Relaxed structures: Hf2S2SeTe

In Hf2S2SeTe, every Hf atom was replaced by Zr or Sn. Each began in the structure of Hf2S2SeTe, and the atoms and the lattice relaxed within its symmetry.

Zr2S2SeTe (P3m1), relaxed in PBE+D3(BJ) (VASP):
{"group": "P3m1", "cell": {"a": 3.701, "c": 12.142}, "sites": [["S", "1a", 0, 0, 0.3867], ["S", "1c", "2/3", "1/3", 0.6233], ["Se", "1a", 0, 0, 0.8551], ["Te", "1c", "2/3", "1/3", 0.1453], ["Zr", "1b", "1/3", "2/3", 0.5053], ["Zr", "1b", "1/3", "2/3", 0.9843]]}

Sn2S2SeTe (P3m1), relaxed in PBE+D3(BJ) (VASP):
{"group": "P3m1", "cell": {"a": 3.793, "c": 12.149}, "sites": [["S", "1a", 0, 0, 0.3869], ["S", "1c", "2/3", "1/3", 0.6252], ["Se", "1a", 0, 0, 0.8523], ["Sn", "1b", "1/3", "2/3", 0.5066], ["Sn", "1b", "1/3", "2/3", 0.9845], ["Te", "1c", "2/3", "1/3", 0.1445]]}
